Crystal record: Cd2Pt3Si (R-3m)

Cd2Pt3Si was modelled from Mg2Ni3Si (R-3m) by replacing Mg by Cd, then replacing Ni by Pt.

The geometry is from r2SCAN (our DFT code, 500 eV cutoff) under symmetry constraints. Single-point runs followed with RPA@r2SCAN (VASP). Values from PBEsol (our DFT code) and the machine-learned potential SevenNet-0 follow a separate relaxation.

Computing times, on virtual CPUs of a shared AMD EPYC server
Method | k-points | One run
r2SCAN (our DFT code) | 9×9×9 | 56 s on 1 CPU
PBEsol (our DFT code) | 9×9×9 | 38 s on 1 CPU
rSCAN (VASP) | 9×9×9 | not given
HISS (our DFT code) | 9×9×9 | 46 s on 8 CPUs
HSE06 (our DFT code) | 9×9×9 | 68 s on 8 CPUs
RPA@r2SCAN (VASP) | n/a | not given
SevenNet-0 | n/a | under 1 s on 1 CPU
One run is the wall time to compute the 6-atom cell from scratch, at fixed geometry with those k-points, plus any analysis of its bands, orbitals and charges, which differs between methods. The RPA's time for a cell covers about twenty starts of its program, on the primitive cell and several k-meshes, which count as one run.

The RPA's numerical error is about 5 meV per atom in a crystal with a clear gap and 15 in one without, or at times three times that, so it doesn't resolve smaller differences.

Property | r2SCAN | PBEsol | RPA@r2SCAN | SevenNet-0
Formation energy (eV/atom) | −0.525 | −0.486 | −0.507 | −0.510
Volume per atom (Å³) | 16.64 | 16.35 | n/a | 17.02
Bulk modulus (GPa) | n/a | 180 | n/a | 156
Shear modulus (GPa) | n/a | 62 | n/a | 21
Debye temperature from elasticity (K) | n/a | 276 | n/a | 164
Highest TO phonon at Γ (cm⁻¹) | 328 | 347 | n/a | 260

It has no band gap in r2SCAN. It has none in HISS either.

At 0 K, r2SCAN finds it unstable, with imaginary vibration at the zone centre (down to 53i cm⁻¹).

Trigonal, R-3m (No. 166, hexagonal axes), with a = 5.527 Å, c = 11.325 Å
Cd 6c (0, 0, 0.3771)
Si 3a (0, 0, 0)
Pt 9d (0, 1/2, 1/2)